Orthorhombic CdZn2HgSe2Te2 from first principles

This crystal was modelled from CdZn3Se2Te2 (Cmm2; itself made from CdZn3Se4 by substitution) by replacing 33.3% of the Zn by Mg in an ordered pattern, then replacing Mg by Hg.

How was it computed?
Structure relaxed by r2SCAN in the program VASP. Also run on that structure: the hybrid HSE06@PBE (GPAW). Relaxed separately: PBE (VASP).

Computing times, on virtual CPUs of a shared server
Method | k-points | One run
r2SCAN (VASP) | 4×4×4 | not given
r2SCAN (GPAW) | 4×4×4 | 2.7 min on 8 CPUs
PBE (VASP) | 4×4×4 | not given
GLLB-SC (GPAW) | 4×4×4 | 27 s on 6 CPUs
HSE06@PBE (GPAW) | 2×2×2 | 70 s on 2 CPUs
One run is the wall time to compute the 8-atom cell from scratch, at fixed geometry with those k-points, plus any analysis of its bands, orbitals and charges, which differs between methods.

Spin-orbit coupling is left out of the properties listed below, though the crystal holds Hg and Te.

Where are the atoms?
Orthorhombic, Cmm2 (No. 35), with a = 8.587 Å, b = 8.689 Å, c = 6.166 Å
Hg 2b (0, 1/2, 0.993)
Zn 4c (1/4, 1/4, 0.516)
Se 4e (0, 0.252, 0.727)
Cd 2a (0, 0, 0.972)
Te 4d (0.245, 0, 0.274)

Zn has 2 Se at 2.51 and 2 Te at 2.64 Å; Cd has 2 Se at 2.66 and 2 Te at 2.81 Å; Hg has 2 Se at 2.71 and 2 Te at 2.79 Å.

What is known of its stability?
At 0 K, the machine-learned potential SevenNet-0+D3(BJ) finds no imaginary vibration in a supercell of 64 atoms.

What does the calculation predict?
Band gap (eV): r2SCAN gives 0.57, HSE06@PBE gives 0.91, PBE gives 0.08
Formation energy (eV/atom): r2SCAN gives −0.539, PBE gives −0.443
Volume per atom (Å³): r2SCAN gives 28.75, PBE gives 29.75
Harmonic-mean electron mass (m_e): r2SCAN gives 0.068
Harmonic-mean hole mass (m_e): r2SCAN gives 0.15

In r2SCAN the gap is direct; the valence edge is mainly Te p and Se p.